Relaxed structures: Pb2HfRuO6

Hydrostatic pressure was applied to Pb2HfRuO6. The atoms and the lattice relaxed at each pressure.

Pb2HfRuO6 (P4/mmm), spin-polarized, unstable to distortion according to a learned potential, relaxed in PBE:
{"group": "P4/mmm", "cell": {"a": 4.084, "c": 8.153}, "sites": [["Hf", "1b", 0, 0, 0.5], ["O", "2e", 0, 0.5, 0.5], ["O", "2f", 0, 0.5, 0], ["O", "2g", 0, 0, 0.2432], ["Pb", "2h", 0.5, 0.5, 0.2408], ["Ru", "1a", 0, 0, 0]]}

Pb2HfRuO6 (P4/mmm), at 3 GPa, spin-polarized, relaxed in PBE:
{"group": "P4/mmm", "cell": {"a": 4.053, "c": 8.12}, "sites": [["Hf", "1b", 0, 0, 0.5], ["O", "2e", 0, 0.5, 0.5], ["O", "2f", 0, 0.5, 0], ["O", "2g", 0, 0, 0.2435], ["Pb", "2h", 0.5, 0.5, 0.2419], ["Ru", "1a", 0, 0, 0]]}

Pb2HfRuO6 (P4/mmm), at 6 GPa, spin-polarized, relaxed in PBE:
{"group": "P4/mmm", "cell": {"a": 4.03, "c": 8.08}, "sites": [["Hf", "1b", 0, 0, 0.5], ["O", "2e", 0, 0.5, 0.5], ["O", "2f", 0, 0.5, 0], ["O", "2g", 0, 0, 0.2437], ["Pb", "2h", 0.5, 0.5, 0.2424], ["Ru", "1a", 0, 0, 0]]}

Pb2HfRuO6 (P4/mmm), at 9 GPa, spin-polarized, relaxed in PBE:
{"group": "P4/mmm", "cell": {"a": 4.009, "c": 8.041}, "sites": [["Hf", "1b", 0, 0, 0.5], ["O", "2e", 0, 0.5, 0.5], ["O", "2f", 0, 0.5, 0], ["O", "2g", 0, 0, 0.2438], ["Pb", "2h", 0.5, 0.5, 0.2428], ["Ru", "1a", 0, 0, 0]]}
